Crystal record: MgPb3SnTe5 (R-3m)

This crystal was derived from MgPb3SnS5 (R3m; itself made from PbS by substitution) by replacing S by Te, then rearranging the Mg and Pb atoms into a pattern of space group R3m.

Method
Structure relaxed by r2SCAN in the program VASP. Also run on that structure: the hybrid HSE06 (VASP). Relaxed separately: PBEsol (VASP).

Computing times, on virtual CPUs of a shared Intel Xeon server
Method | k-points | One run
r2SCAN (VASP) | 5×5×5 | 4.9 min on 16 CPUs
PBEsol (VASP) | 5×5×5 | 5.1 min on 12 CPUs
HSE06 (VASP) | 3×3×3 | 31 min on 16 CPUs
One run is the wall time to compute the 20-atom cell from scratch, at fixed geometry with those k-points, plus any analysis of its bands, orbitals and charges, which differs between methods.

Spin-orbit coupling is left out of the properties listed below, though the crystal holds Pb and Te.

Structure
data_MgPb3SnTe5
_symmetry_space_group_name_H-M 'R-3m'
_symmetry_Int_Tables_number 166
_cell_length_a 4.516
_cell_length_b 4.516
_cell_length_c 111.042
_cell_angle_alpha 90
_cell_angle_beta 90
_cell_angle_gamma 120
loop_
_atom_site_label
_atom_site_fract_x
_atom_site_fract_y
_atom_site_fract_z
Pb1 0 0 0.0979
Pb2 0 0 0.3966
Te1 0 0 0.1503
Te2 0 0 0.3502
Te3 0 0 0.4487
Te4 0 0 0.0454
Te5 0 0 0.2527
Sn1 0 0 0.5
Sn2 0 0 0
Mg1 0 0 0.3021
Pb3 0 0 0.2006

Stability
At 0 K, the machine-learned potential MACE-MPA-0 finds no imaginary vibration in a supercell of 80 atoms. In r2SCAN another ordering, of space group R3m, lies 5 meV/atom lower.

Properties
Property | Method and value
Band gap (eV) | r2SCAN gives 0.62, HSE06 gives 0.78, PBEsol gives 0.34
Formation energy (eV/atom) | r2SCAN gives −0.538, PBEsol gives −0.434
Volume per atom (Å³) | r2SCAN gives 32.69, PBEsol gives 31.46
Harmonic-mean electron mass (m_e) | r2SCAN gives 0.198, PBEsol gives 0.229

In r2SCAN the gap is indirect; the valence edge is mainly Te p.